Relaxed structures: BaSrTi2O6

A uniaxial stress strained BaSrTi2O6 along [010]. Positive strain is tensile. Indices refer to the conventional cell of the ordered crystal (Amm2). On the tetragonal axes of the simpler crystal in which Sr and Ba aren't told apart, [010] is of the type <100>. The atoms and the rest of the lattice relaxed, so that the only stress is the imposed one.

BaSrTi2O6 (Amm2), -1.5% uniaxial strain along [010], relaxed in PBE (VASP):
{"group": "Amm2", "cell": {"a": 3.958, "b": 7.8, "c": 8.424}, "sites": [["Ba", "2b", 0.5, 0, 0.458], ["O", "2a", 0, 0, 0.2324], ["O", "2a", 0, 0, 0.7172], ["O", "4d", 0, 0.2343, 0.9799], ["O", "4e", 0.5, 0.2476, 0.7221], ["Sr", "2b", 0.5, 0, 0.9373], ["Ti", "4d", 0, 0.2462, 0.1955]]}

BaSrTi2O6 (Amm2), +1.5% uniaxial strain along [010], relaxed in PBE (VASP):
{"group": "Amm2", "cell": {"a": 3.95, "b": 8.038, "c": 8.158}, "sites": [["Ba", "2b", 0.5, 0, 0.4596], ["O", "2a", 0, 0, 0.2176], ["O", "2a", 0, 0, 0.721], ["O", "4d", 0, 0.2437, 0.9748], ["O", "4e", 0.5, 0.2477, 0.7219], ["Sr", "2b", 0.5, 0, 0.9482], ["Ti", "4d", 0, 0.248, 0.2001]]}

BaSrTi2O6 (Amm2), +3% uniaxial strain along [010], relaxed in PBE (VASP):
{"group": "Amm2", "cell": {"a": 3.94, "b": 8.157, "c": 8.089}, "sites": [["Ba", "2b", 0.5, 0, 0.4601], ["O", "2a", 0, 0, 0.2133], ["O", "2a", 0, 0, 0.7224], ["O", "4d", 0, 0.2465, 0.9737], ["O", "4e", 0.5, 0.2479, 0.7221], ["Sr", "2b", 0.5, 0, 0.9502], ["Ti", "4d", 0, 0.2482, 0.2012]]}

BaSrTi2O6 (Amm2), +3% uniaxial strain along [010], other dimensions held, relaxed in PBE (VASP):
{"group": "Amm2", "cell": {"a": 3.957, "b": 8.157, "c": 8.254}, "sites": [["Ba", "2b", 0.5, 0, 0.4588], ["O", "2a", 0, 0, 0.2182], ["O", "2a", 0, 0, 0.7211], ["O", "4d", 0, 0.2437, 0.9776], ["O", "4e", 0.5, 0.2474, 0.7239], ["Sr", "2b", 0.5, 0, 0.9424], ["Ti", "4d", 0, 0.2469, 0.1982]]}
